Relaxed structures: Nb4ZnC2As

In Nb4ZnC2As, every Zn atom was replaced by Mg, Ga, Cd or Hg. Each began in the structure of Nb4ZnC2As, and the atoms and the lattice relaxed within its symmetry.

Nb4ZnC2As (P-6m2), relaxed in BEEF-vdW (VASP):
{"group": "P-6m2", "cell": {"a": 3.249, "c": 12.8}, "sites": [["As", "1b", 0, 0, 0.5], ["C", "2h", "1/3", "2/3", 0.2575], ["Nb", "2g", 0, 0, 0.1708], ["Nb", "2i", "2/3", "1/3", 0.3531], ["Zn", "1e", "2/3", "1/3", 0]]}

Nb4MgC2As (P-6m2), relaxed in PBEsol (VASP):
{"group": "P-6m2", "cell": {"a": 3.223, "c": 13.267}, "sites": [["As", "1b", 0, 0, 0.5], ["C", "2h", "1/3", "2/3", 0.2687], ["Mg", "1e", "2/3", "1/3", 0], ["Nb", "2g", 0, 0, 0.1864], ["Nb", "2i", "2/3", "1/3", 0.3604]]}

Nb4MgC2As (P-6m2), relaxed in BEEF-vdW (VASP):
{"group": "P-6m2", "cell": {"a": 3.254, "c": 13.382}, "sites": [["As", "1b", 0, 0, 0.5], ["C", "2h", "1/3", "2/3", 0.2684], ["Mg", "1e", "2/3", "1/3", 0], ["Nb", "2g", 0, 0, 0.1861], ["Nb", "2i", "2/3", "1/3", 0.3599]]}

Nb4GaC2As (P-6m2), relaxed in PBEsol (VASP):
{"group": "P-6m2", "cell": {"a": 3.215, "c": 12.611}, "sites": [["As", "1b", 0, 0, 0.5], ["C", "2h", "1/3", "2/3", 0.2565], ["Ga", "1e", "2/3", "1/3", 0], ["Nb", "2g", 0, 0, 0.1665], ["Nb", "2i", "2/3", "1/3", 0.3511]]}

Nb4GaC2As (P-6m2), relaxed in BEEF-vdW (VASP):
{"group": "P-6m2", "cell": {"a": 3.248, "c": 12.762}, "sites": [["As", "1b", 0, 0, 0.5], ["C", "2h", "1/3", "2/3", 0.257], ["Ga", "1e", "2/3", "1/3", 0], ["Nb", "2g", 0, 0, 0.1676], ["Nb", "2i", "2/3", "1/3", 0.3511]]}

Nb4CdC2As (P-6m2), relaxed in PBEsol (VASP):
{"group": "P-6m2", "cell": {"a": 3.225, "c": 13.112}, "sites": [["As", "1b", 0, 0, 0.5], ["C", "2h", "1/3", "2/3", 0.2661], ["Cd", "1e", "2/3", "1/3", 0], ["Nb", "2g", 0, 0, 0.1831], ["Nb", "2i", "2/3", "1/3", 0.3587]]}

Nb4CdC2As (P-6m2), relaxed in BEEF-vdW (VASP):
{"group": "P-6m2", "cell": {"a": 3.263, "c": 13.3}, "sites": [["As", "1b", 0, 0, 0.5], ["C", "2h", "1/3", "2/3", 0.2674], ["Cd", "1e", "2/3", "1/3", 0], ["Nb", "2g", 0, 0, 0.1856], ["Nb", "2i", "2/3", "1/3", 0.3593]]}

Nb4HgC2As (P-6m2), relaxed in PBEsol (VASP):
{"group": "P-6m2", "cell": {"a": 3.234, "c": 12.993}, "sites": [["As", "1b", 0, 0, 0.5], ["C", "2h", "1/3", "2/3", 0.2645], ["Hg", "1e", "2/3", "1/3", 0], ["Nb", "2g", 0, 0, 0.181], ["Nb", "2i", "2/3", "1/3", 0.3575]]}

Nb4HgC2As (P-6m2), relaxed in BEEF-vdW (VASP):
{"group": "P-6m2", "cell": {"a": 3.274, "c": 13.185}, "sites": [["As", "1b", 0, 0, 0.5], ["C", "2h", "1/3", "2/3", 0.266], ["Hg", "1e", "2/3", "1/3", 0], ["Nb", "2g", 0, 0, 0.184], ["Nb", "2i", "2/3", "1/3", 0.3584]]}

Nb4MgC2As (P-6m2), held on the lattice of Nb4ZnC2As, relaxed in r2SCAN (VASP):
{"group": "P-6m2", "cell": {"a": 3.251, "c": 12.632}, "sites": [["As", "1b", 0, 0, 0.5], ["C", "2h", "1/3", "2/3", 0.2647], ["Mg", "1e", "2/3", "1/3", 0], ["Nb", "2g", 0, 0, 0.1799], ["Nb", "2i", "2/3", "1/3", 0.3589]]}

Nb4MgC2As (P-6m2), held on the lattice of Nb4ZnC2As, relaxed in PBEsol (VASP):
{"group": "P-6m2", "cell": {"a": 3.216, "c": 12.613}, "sites": [["As", "1b", 0, 0, 0.5], ["C", "2h", "1/3", "2/3", 0.2642], ["Mg", "1e", "2/3", "1/3", 0], ["Nb", "2g", 0, 0, 0.1794], ["Nb", "2i", "2/3", "1/3", 0.3584]]}

Nb4MgC2As (P-6m2), held on the lattice of Nb4ZnC2As, relaxed in BEEF-vdW (VASP):
{"group": "P-6m2", "cell": {"a": 3.249, "c": 12.8}, "sites": [["As", "1b", 0, 0, 0.5], ["C", "2h", "1/3", "2/3", 0.2646], ["Mg", "1e", "2/3", "1/3", 0], ["Nb", "2g", 0, 0, 0.1803], ["Nb", "2i", "2/3", "1/3", 0.3583]]}
